Relaxed structures: Rb2UBr6

In Rb2UBr6, every U atom was replaced by Zr, Mo or W. Each began in the structure of Rb2UBr6, and the atoms and the lattice relaxed within its symmetry.

Rb2UBr6 (Fm-3m), spin-polarized, unstable to distortion according to a learned potential, relaxed in rVV10+U:
{"group": "Fm-3m", "cell": {"a": 10.9}, "sites": [["Br", "24e", 0, 0, 0.2577], ["Rb", "8c", 0.25, 0.25, 0.25], ["U", "4a", 0, 0, 0]]}

Rb2UBr6 (Fm-3m), spin-polarized, unstable to distortion according to a learned potential, relaxed in r2SCAN:
{"group": "Fm-3m", "cell": {"a": 11.032}, "sites": [["Br", "24e", 0, 0, 0.2516], ["Rb", "8c", 0.25, 0.25, 0.25], ["U", "4a", 0, 0, 0]]}

Rb2UBr6 (Fm-3m), spin-polarized, unstable to distortion according to a learned potential, relaxed in HSE06:
{"group": "Fm-3m", "cell": {"a": 11.161}, "sites": [["Br", "24e", 0, 0, 0.2476], ["Rb", "8c", 0.25, 0.25, 0.25], ["U", "4a", 0, 0, 0]]}

Rb2ZrBr6 (Fm-3m), relaxed in PBEsol:
{"group": "Fm-3m", "cell": {"a": 10.615}, "sites": [["Br", "24e", 0, 0, 0.2463], ["Rb", "8c", 0.25, 0.25, 0.25], ["Zr", "4a", 0, 0, 0]]}

Rb2ZrBr6 (Fm-3m), relaxed in rVV10+U:
{"group": "Fm-3m", "cell": {"a": 10.622}, "sites": [["Br", "24e", 0, 0, 0.2499], ["Rb", "8c", 0.25, 0.25, 0.25], ["Zr", "4a", 0, 0, 0]]}

Rb2MoBr6 (Fm-3m), spin-polarized, relaxed in PBEsol:
{"group": "Fm-3m", "cell": {"a": 10.392}, "sites": [["Br", "24e", 0, 0, 0.243], ["Mo", "4a", 0, 0, 0], ["Rb", "8c", 0.25, 0.25, 0.25]]}

Rb2MoBr6 (Fm-3m), spin-polarized, relaxed in rVV10+U:
{"group": "Fm-3m", "cell": {"a": 10.438}, "sites": [["Br", "24e", 0, 0, 0.2468], ["Mo", "4a", 0, 0, 0], ["Rb", "8c", 0.25, 0.25, 0.25]]}

Rb2MoBr6 (Fm-3m), spin-polarized, relaxed in r2SCAN:
{"group": "Fm-3m", "cell": {"a": 10.563}, "sites": [["Br", "24e", 0, 0, 0.2413], ["Mo", "4a", 0, 0, 0], ["Rb", "8c", 0.25, 0.25, 0.25]]}

Rb2MoBr6 (Fm-3m), spin-polarized, relaxed in HSE06:
{"group": "Fm-3m", "cell": {"a": 10.683}, "sites": [["Br", "24e", 0, 0, 0.2376], ["Mo", "4a", 0, 0, 0], ["Rb", "8c", 0.25, 0.25, 0.25]]}

Rb2WBr6 (Fm-3m), relaxed in PBEsol:
{"group": "Fm-3m", "cell": {"a": 10.344}, "sites": [["Br", "24e", 0, 0, 0.243], ["Rb", "8c", 0.25, 0.25, 0.25], ["W", "4a", 0, 0, 0]]}

Rb2WBr6 (Fm-3m), relaxed in rVV10+U:
{"group": "Fm-3m", "cell": {"a": 10.404}, "sites": [["Br", "24e", 0, 0, 0.2464], ["Rb", "8c", 0.25, 0.25, 0.25], ["W", "4a", 0, 0, 0]]}

Rb2WBr6 (Fm-3m), relaxed in HSE06:
{"group": "Fm-3m", "cell": {"a": 10.63}, "sites": [["Br", "24e", 0, 0, 0.237], ["Rb", "8c", 0.25, 0.25, 0.25], ["W", "4a", 0, 0, 0]]}

Rb2WBr6 (Fm-3m), held on the lattice of Rb2UBr6, relaxed in PBEsol:
{"group": "Fm-3m", "cell": {"a": 10.848}, "sites": [["Br", "24e", 0, 0, 0.2326], ["Rb", "8c", 0.25, 0.25, 0.25], ["W", "4a", 0, 0, 0]]}

Rb2WBr6 (Fm-3m), held on the lattice of Rb2UBr6, relaxed in rVV10+U:
{"group": "Fm-3m", "cell": {"a": 10.9}, "sites": [["Br", "24e", 0, 0, 0.2368], ["Rb", "8c", 0.25, 0.25, 0.25], ["W", "4a", 0, 0, 0]]}

Rb2WBr6 (Fm-3m), held on the lattice of Rb2UBr6, relaxed in r2SCAN:
{"group": "Fm-3m", "cell": {"a": 11.033}, "sites": [["Br", "24e", 0, 0, 0.2304], ["Rb", "8c", 0.25, 0.25, 0.25], ["W", "4a", 0, 0, 0]]}

Rb2WBr6 (Fm-3m), held on the lattice of Rb2UBr6, relaxed in HSE06:
{"group": "Fm-3m", "cell": {"a": 11.164}, "sites": [["Br", "24e", 0, 0, 0.2264], ["Rb", "8c", 0.25, 0.25, 0.25], ["W", "4a", 0, 0, 0]]}
